Relaxed structures: TaW2MoSe8

One point defect at a time was put into TaW2MoSe8: W vacancy (site 1 of 2); W vacancy (site 2 of 2); Se-on-W antisite (site 2 of 2). The perfect cell has 24 atoms. Its lattice was held, and the atoms relaxed.

TaW2MoSe8 (Cm), relaxed in r2SCAN+D3(BJ)-ATM:
{"group": "Cm", "cell": {"a": 26.768, "b": 3.346, "c": 5.794, "beta": 102.5}, "sites": [["Mo", "2a", 0.125, 0, 0.4571], ["Se", "2a", 0.062, 0.5, 0.2283], ["Se", "2a", 0.0622, 0, 0.7292], ["Se", "2a", 0.1878, 0, 0.8548], ["Se", "2a", 0.188, 0.5, 0.3543], ["Se", "2a", 0.3099, 0, 0.6455], ["Se", "2a", 0.3124, 0.5, 0.143], ["Se", "2a", 0.4376, 0.5, 0.2682], ["Se", "2a", 0.4401, 0, 0.7757], ["Ta", "2a", 0.375, 0.5, 0.5505], ["W", "2a", 0.125, 0.5, 0.9595], ["W", "2a", 0.375, 0, 0.0339]]}

A neutral W vacancy (site 1 of 2) in TaW2MoSe8 (Cm), 24-atom cell, relaxed in r2SCAN+D3(BJ):
23
Lattice="-1.202 3.3405 5.6577 1.202 3.3405 -5.6577 -13.2594 -1.6703 0.1397" pbc="T T T"
Mo -2.44 3.311 -4.486
Se -10.87 1.688 -3.316
Se -4.182 3.116 -2.817
Se -7.669 1.7 -2.63
Se -0.978 3.697 -2.436
W -2.961 5.082 -1.726
Ta -9.691 1.612 -1.027
Se -11.604 0.017 -0.477
Se -11.506 3.353 -0.446
Se -4.823 1.585 -0.164
Se -4.959 4.915 -0.133
Se -8.277 3.354 0.228
Se -8.171 0.013 0.252
Se -1.812 4.957 0.56
Se -1.738 1.638 1.016
Mo -3.591 3.295 1.296
W -10.268 0.01 1.684
W -10.28 3.342 1.78
Se -12.091 1.662 2.348
Se -5.762 3.037 2.54
Se -8.88 1.651 3.035
Se -2.689 3.67 3.568
Ta -10.903 1.756 4.635

A neutral W vacancy (site 1 of 2) in TaW2MoSe8 (Cm), 24-atom cell, relaxed in rVV10:
23
Lattice="-1.2212 3.3932 5.7481 1.2212 3.3932 -5.7481 -13.38 -1.6966 0.1613" pbc="T T T"
Mo -2.444 3.376 -4.54
Se -10.988 1.712 -3.358
Se -4.259 3.188 -2.875
Se -7.72 1.724 -2.656
Se -0.999 3.69 -2.403
W -2.961 5.145 -1.733
Ta -9.781 1.65 -1.036
Se -11.722 0.019 -0.469
Se -11.639 3.406 -0.445
Se -4.878 1.616 -0.171
Se -5.002 5.003 -0.115
Se -8.336 3.409 0.243
Se -8.243 0.014 0.269
Se -1.798 5.056 0.595
Se -1.736 1.688 0.963
Mo -3.601 3.338 1.321
W -10.371 0.013 1.735
W -10.379 3.394 1.813
Se -12.231 1.694 2.397
Se -5.824 3.067 2.581
Se -8.952 1.683 3.101
Se -2.688 3.72 3.633
Ta -11.016 1.775 4.717

A neutral W vacancy (site 1 of 2) in TaW2MoSe8 (Cm), 24-atom cell, relaxed in r2SCAN+D3(BJ)-ATM:
23
Lattice="-1.204 3.346 5.6672 1.204 3.346 -5.6672 -13.3835 -1.673 0.1184" pbc="T T T"
Mo -2.468 3.317 -4.499
Se -10.963 1.692 -3.337
Se -4.207 3.123 -2.825
Se -7.762 1.702 -2.652
Se -1.004 3.707 -2.449
W -2.992 5.091 -1.736
Ta -9.783 1.615 -1.045
Se -11.694 0.015 -0.493
Se -11.599 3.357 -0.463
Se -4.86 1.59 -0.161
Se -4.989 4.925 -0.138
Se -8.267 0.011 0.235
Se -8.37 3.358 0.212
Se -1.844 4.963 0.553
Se -1.767 1.641 1.014
Mo -3.622 3.301 1.294
W -10.362 0.009 1.67
W -10.375 3.347 1.766
Se -12.184 1.663 2.336
Se -5.797 3.04 2.538
Se -8.975 1.654 3.022
Se -2.726 3.678 3.569
Ta -10.997 1.756 4.626

A neutral W vacancy (site 2 of 2) in TaW2MoSe8 (Cm), 24-atom cell, relaxed in r2SCAN+D3(BJ):
23
Lattice="-1.202 3.3405 5.6577 1.202 3.3405 -5.6577 -13.2594 -1.6703 0.1397" pbc="T T T"
Mo -2.364 3.34 -4.449
Se -10.914 1.664 -3.315
Se -4.372 3.339 -2.894
Se -7.668 1.662 -2.624
Se -1.159 3.344 -2.214
W -2.964 1.67 -1.606
W -2.969 5.011 -1.605
Ta -9.691 1.571 -1.097
Se -11.597 0 -0.558
Se -11.486 3.341 -0.413
Se -4.973 1.675 -0.072
Se -4.976 5.006 -0.069
Se -8.16 0 0.164
Se -8.329 3.342 0.259
Se -1.754 1.669 0.614
Se -1.754 5.012 0.614
Mo -3.561 3.341 1.211
W -10.322 3.339 1.873
Se -12.118 1.676 2.342
Se -5.574 3.341 2.762
Se -8.868 1.678 3.033
Se -2.359 3.336 3.447
Ta -10.893 1.771 4.559

A neutral W vacancy (site 2 of 2) in TaW2MoSe8 (Cm), 24-atom cell, relaxed in rVV10:
23
Lattice="-1.2212 3.3932 5.7481 1.2212 3.3932 -5.7481 -13.38 -1.6966 0.1613" pbc="T T T"
Mo -2.38 3.392 -4.516
Se -11.023 1.692 -3.355
Se -4.425 3.392 -2.938
Se -7.717 1.692 -2.652
Se -1.151 3.397 -2.244
W -2.989 1.696 -1.627
W -2.996 5.09 -1.626
Ta -9.775 1.595 -1.099
Se -11.719 0.001 -0.548
Se -11.602 3.393 -0.41
Se -5.036 1.701 -0.069
Se -5.039 5.085 -0.066
Se -8.227 0 0.198
Se -8.386 3.393 0.273
Se -1.755 1.695 0.63
Se -1.754 5.091 0.629
Mo -3.595 3.393 1.235
W -10.413 3.394 1.91
Se -12.244 1.703 2.394
Se -5.646 3.394 2.808
Se -8.939 1.701 3.096
Se -2.37 3.388 3.507
Ta -10.996 1.799 4.649

A neutral W vacancy (site 2 of 2) in TaW2MoSe8 (Cm), 24-atom cell, relaxed in r2SCAN+D3(BJ)-ATM:
23
Lattice="-1.204 3.346 5.6672 1.204 3.346 -5.6672 -13.3835 -1.673 0.1184" pbc="T T T"
Mo -2.393 3.346 -4.462
Se -11.011 1.664 -3.336
Se -4.401 3.345 -2.904
Se -7.758 1.665 -2.646
Se -1.19 3.349 -2.223
W -2.994 1.673 -1.614
W -2.999 5.019 -1.613
Ta -9.782 1.57 -1.119
Se -11.692 0 -0.58
Se -11.577 3.345 -0.428
Se -5.004 1.677 -0.076
Se -5.006 5.015 -0.075
Se -8.253 0.001 0.147
Se -8.423 3.344 0.242
Se -1.785 1.672 0.609
Se -1.785 5.02 0.608
Mo -3.593 3.346 1.208
W -10.415 3.349 1.862
Se -12.212 1.683 2.333
Se -5.605 3.347 2.762
Se -8.964 1.684 3.024
Se -2.392 3.342 3.447
Ta -10.987 1.774 4.552

A neutral Se-on-W antisite (site 2 of 2) in TaW2MoSe8 (Cm), 24-atom cell, relaxed in r2SCAN+D3(BJ):
24
Lattice="-1.202 3.3405 5.6577 1.202 3.3405 -5.6577 -13.2594 -1.6703 0.1397" pbc="T T T"
Mo -2.36 3.342 -4.472
Se -10.993 1.56 -3.369
Se -9.249 3.338 -3.198
Se -4.366 3.341 -2.918
Se -7.576 1.563 -2.646
Se -1.152 3.342 -2.237
W -2.958 1.672 -1.628
W -2.96 5.01 -1.628
Ta -9.681 1.582 -1.136
Se -11.576 0.001 -0.595
Se -11.496 3.341 -0.454
Se -4.971 1.672 -0.096
Se -4.971 5.009 -0.094
Se -8.158 0.001 0.12
Se -8.3 3.341 0.225
Se -1.75 1.67 0.591
Se -1.753 5.011 0.593
Mo -3.56 3.34 1.187
W -10.301 3.341 1.789
Se -12.193 1.778 2.288
Se -5.567 3.34 2.742
Se -8.781 1.775 3.01
Se -2.354 3.339 3.423
Ta -10.883 1.761 4.524

A neutral Se-on-W antisite (site 2 of 2) in TaW2MoSe8 (Cm), 24-atom cell, relaxed in rVV10:
24
Lattice="-1.2212 3.3932 5.7481 1.2212 3.3932 -5.7481 -13.38 -1.6966 0.1613" pbc="T T T"
Mo -2.376 3.394 -4.537
Se -11.118 1.575 -3.409
Se -9.329 3.394 -3.235
Se -4.42 3.393 -2.961
Se -7.613 1.579 -2.67
Se -1.143 3.395 -2.265
W -2.983 1.698 -1.647
W -2.987 5.088 -1.648
Ta -9.765 1.612 -1.144
Se -11.686 0 -0.583
Se -11.615 3.393 -0.455
Se -5.033 1.699 -0.091
Se -5.034 5.087 -0.089
Se -8.229 0 0.143
Se -8.355 3.393 0.237
Se -1.749 1.696 0.608
Se -1.754 5.09 0.609
Mo -3.594 3.392 1.212
W -10.395 3.393 1.822
Se -12.34 1.819 2.338
Se -5.638 3.393 2.789
Se -8.834 1.815 3.078
Se -2.365 3.391 3.485
Ta -10.986 1.782 4.603

A neutral Se-on-W antisite (site 2 of 2) in TaW2MoSe8 (Cm), 24-atom cell, relaxed in r2SCAN+D3(BJ)-ATM:
24
Lattice="-1.204 3.346 5.6672 1.204 3.346 -5.6672 -13.3835 -1.673 0.1184" pbc="T T T"
Mo -2.39 3.347 -4.486
Se -11.084 1.562 -3.387
Se -9.343 3.346 -3.217
Se -4.396 3.346 -2.929
Se -7.671 1.568 -2.67
Se -1.183 3.347 -2.248
W -2.989 1.674 -1.638
W -2.991 5.018 -1.637
Ta -9.771 1.583 -1.152
Se -11.668 0 -0.614
Se -11.587 3.346 -0.467
Se -5.002 1.675 -0.102
Se -5.002 5.017 -0.1
Se -8.247 0 0.102
Se -8.392 3.346 0.211
Se -1.782 1.673 0.584
Se -1.785 5.019 0.587
Mo -3.593 3.345 1.182
W -10.395 3.346 1.778
Se -12.288 1.784 2.28
Se -5.6 3.346 2.741
Se -8.874 1.779 2.998
Se -2.388 3.344 3.421
Ta -10.976 1.763 4.515
